Relaxed structures: NiAl

In NiAl, a fraction x of the Ni atoms was replaced by Ag. Every composition used one cell of 16 atoms with 8 of these sites, and the atoms and the lattice relaxed.

NiAl (Pm-3m), relaxed in GAM (VASP):
{"group": "Pm-3m", "cell": {"a": 2.887}, "sites": [["Al", "1b", 0.5, 0.5, 0.5], ["Ni", "1a", 0, 0, 0]]}

NiAl (Pm-3m), relaxed in r2SCAN+rVV10 (our DFT code):
{"group": "Pm-3m", "cell": {"a": 2.857}, "sites": [["Al", "1b", 0.5, 0.5, 0.5], ["Ni", "1a", 0, 0, 0]]}

NiAl (Pm-3m), relaxed in HSE03 (our DFT code):
{"group": "Pm-3m", "cell": {"a": 2.866}, "sites": [["Al", "1b", 0.5, 0.5, 0.5], ["Ni", "1a", 0, 0, 0]]}

Ni3AgAl4 (Im-3m), relaxed in r2SCAN (our DFT code):
{"group": "Im-3m", "cell": {"a": 5.895}, "sites": [["Ag", "2a", 0, 0, 0], ["Al", "8c", 0.25, 0.25, 0.25], ["Ni", "6b", 0, 0, 0.5]]}

Ni3AgAl4 (Im-3m), relaxed in PBEsol (our DFT code):
{"group": "Im-3m", "cell": {"a": 5.887}, "sites": [["Ag", "2a", 0, 0, 0], ["Al", "8c", 0.25, 0.25, 0.25], ["Ni", "6b", 0, 0, 0.5]]}

Ni3AgAl4 (Im-3m), relaxed in LDA (VASP):
{"group": "Im-3m", "cell": {"a": 5.837}, "sites": [["Ag", "2a", 0, 0, 0], ["Al", "8c", 0.25, 0.25, 0.25], ["Ni", "6b", 0, 0, 0.5]]}

Ni3AgAl4 (Im-3m), relaxed in GAM (VASP):
{"group": "Im-3m", "cell": {"a": 5.958}, "sites": [["Ag", "2a", 0, 0, 0], ["Al", "8c", 0.25, 0.25, 0.25], ["Ni", "6b", 0, 0, 0.5]]}

Ni3AgAl4 (Im-3m), relaxed in r2SCAN+rVV10 (our DFT code):
{"group": "Im-3m", "cell": {"a": 5.881}, "sites": [["Ag", "2a", 0, 0, 0], ["Al", "8c", 0.25, 0.25, 0.25], ["Ni", "6b", 0, 0, 0.5]]}

Ni3AgAl4 (Im-3m), relaxed in HSE06 (our DFT code):
{"group": "Im-3m", "cell": {"a": 5.904}, "sites": [["Ag", "2a", 0, 0, 0], ["Al", "8c", 0.25, 0.25, 0.25], ["Ni", "6b", 0, 0, 0.5]]}

Ni3AgAl4 (Im-3m), relaxed in HSE03 (our DFT code):
{"group": "Im-3m", "cell": {"a": 5.908}, "sites": [["Ag", "2a", 0, 0, 0], ["Al", "8c", 0.25, 0.25, 0.25], ["Ni", "6b", 0, 0, 0.5]]}

NiAgAl2 (Fm-3m), relaxed in r2SCAN (our DFT code):
{"group": "Fm-3m", "cell": {"a": 6.049}, "sites": [["Ag", "4a", 0, 0, 0], ["Al", "8c", 0.25, 0.25, 0.25], ["Ni", "4b", 0, 0, 0.5]]}

NiAgAl2 (Fm-3m), relaxed in PBEsol (our DFT code):
{"group": "Fm-3m", "cell": {"a": 6.035}, "sites": [["Ag", "4a", 0, 0, 0], ["Al", "8c", 0.25, 0.25, 0.25], ["Ni", "4b", 0, 0, 0.5]]}

NiAgAl2 (Fm-3m), relaxed in LDA (VASP):
{"group": "Fm-3m", "cell": {"a": 5.983}, "sites": [["Ag", "4a", 0, 0, 0], ["Al", "8c", 0.25, 0.25, 0.25], ["Ni", "4b", 0, 0, 0.5]]}

NiAgAl2 (Fm-3m), relaxed in GAM (VASP):
{"group": "Fm-3m", "cell": {"a": 6.121}, "sites": [["Ag", "4a", 0, 0, 0], ["Al", "8c", 0.25, 0.25, 0.25], ["Ni", "4b", 0, 0, 0.5]]}

NiAgAl2 (Fm-3m), relaxed in r2SCAN+rVV10 (our DFT code):
{"group": "Fm-3m", "cell": {"a": 6.033}, "sites": [["Ag", "4a", 0, 0, 0], ["Al", "8c", 0.25, 0.25, 0.25], ["Ni", "4b", 0, 0, 0.5]]}

NiAgAl2 (Fm-3m), relaxed in HSE06 (our DFT code):
{"group": "Fm-3m", "cell": {"a": 6.063}, "sites": [["Ag", "4a", 0, 0, 0], ["Al", "8c", 0.25, 0.25, 0.25], ["Ni", "4b", 0, 0, 0.5]]}

NiAgAl2 (Fm-3m), relaxed in HSE03 (our DFT code):
{"group": "Fm-3m", "cell": {"a": 6.068}, "sites": [["Ag", "4a", 0, 0, 0], ["Al", "8c", 0.25, 0.25, 0.25], ["Ni", "4b", 0, 0, 0.5]]}

NiAg7Al8 (Pm-3m), unstable to distortion according to a learned potential, relaxed in PBEsol (our DFT code):
{"group": "Pm-3m", "cell": {"a": 6.286}, "sites": [["Ag", "1a", 0, 0, 0], ["Ag", "3c", 0, 0.5, 0.5], ["Ag", "3d", 0, 0, 0.5], ["Al", "8g", 0.2605, 0.2605, 0.2605], ["Ni", "1b", 0.5, 0.5, 0.5]]}

NiAg7Al8 (Pm-3m), unstable to distortion according to a learned potential, relaxed in LDA (VASP):
{"group": "Pm-3m", "cell": {"a": 6.224}, "sites": [["Ag", "1a", 0, 0, 0], ["Ag", "3c", 0, 0.5, 0.5], ["Ag", "3d", 0, 0, 0.5], ["Al", "8g", 0.2602, 0.2602, 0.2602], ["Ni", "1b", 0.5, 0.5, 0.5]]}

NiAg7Al8 (Pm-3m), unstable to distortion according to a learned potential, relaxed in GAM (VASP):
{"group": "Pm-3m", "cell": {"a": 6.389}, "sites": [["Ag", "1a", 0, 0, 0], ["Ag", "3c", 0, 0.5, 0.5], ["Ag", "3d", 0, 0, 0.5], ["Al", "8g", 0.261, 0.261, 0.261], ["Ni", "1b", 0.5, 0.5, 0.5]]}

NiAg7Al8 (Pm-3m), unstable to distortion according to a learned potential, relaxed in r2SCAN+rVV10 (our DFT code):
{"group": "Pm-3m", "cell": {"a": 6.277}, "sites": [["Ag", "1a", 0, 0, 0], ["Ag", "3c", 0, 0.5, 0.5], ["Ag", "3d", 0, 0, 0.5], ["Al", "8g", 0.2608, 0.2608, 0.2608], ["Ni", "1b", 0.5, 0.5, 0.5]]}

NiAg7Al8 (Pm-3m), unstable to distortion according to a learned potential, relaxed in HSE06 (our DFT code):
{"group": "Pm-3m", "cell": {"a": 6.344}, "sites": [["Ag", "1a", 0, 0, 0], ["Ag", "3c", 0, 0.5, 0.5], ["Ag", "3d", 0, 0, 0.5], ["Al", "8g", 0.262, 0.262, 0.262], ["Ni", "1b", 0.5, 0.5, 0.5]]}

NiAg7Al8 (Pm-3m), unstable to distortion according to a learned potential, relaxed in HSE03 (our DFT code):
{"group": "Pm-3m", "cell": {"a": 6.354}, "sites": [["Ag", "1a", 0, 0, 0], ["Ag", "3c", 0, 0.5, 0.5], ["Ag", "3d", 0, 0, 0.5], ["Al", "8g", 0.2621, 0.2621, 0.2621], ["Ni", "1b", 0.5, 0.5, 0.5]]}

AgAl (Pm-3m), relaxed in r2SCAN (our DFT code):
{"group": "Pm-3m", "cell": {"a": 3.201}, "sites": [["Ag", "1a", 0, 0, 0], ["Al", "1b", 0.5, 0.5, 0.5]]}

AgAl (Pm-3m), relaxed in LDA (VASP):
{"group": "Pm-3m", "cell": {"a": 3.161}, "sites": [["Ag", "1a", 0, 0, 0], ["Al", "1b", 0.5, 0.5, 0.5]]}

AgAl (Pm-3m), relaxed in GAM (VASP):
{"group": "Pm-3m", "cell": {"a": 3.243}, "sites": [["Ag", "1a", 0, 0, 0], ["Al", "1b", 0.5, 0.5, 0.5]]}

AgAl (Pm-3m), relaxed in r2SCAN+rVV10 (our DFT code):
{"group": "Pm-3m", "cell": {"a": 3.188}, "sites": [["Ag", "1a", 0, 0, 0], ["Al", "1b", 0.5, 0.5, 0.5]]}

AgAl (Pm-3m), relaxed in HSE06 (our DFT code):
{"group": "Pm-3m", "cell": {"a": 3.227}, "sites": [["Ag", "1a", 0, 0, 0], ["Al", "1b", 0.5, 0.5, 0.5]]}

AgAl (Pm-3m), relaxed in HSE03 (our DFT code):
{"group": "Pm-3m", "cell": {"a": 3.232}, "sites": [["Ag", "1a", 0, 0, 0], ["Al", "1b", 0.5, 0.5, 0.5]]}
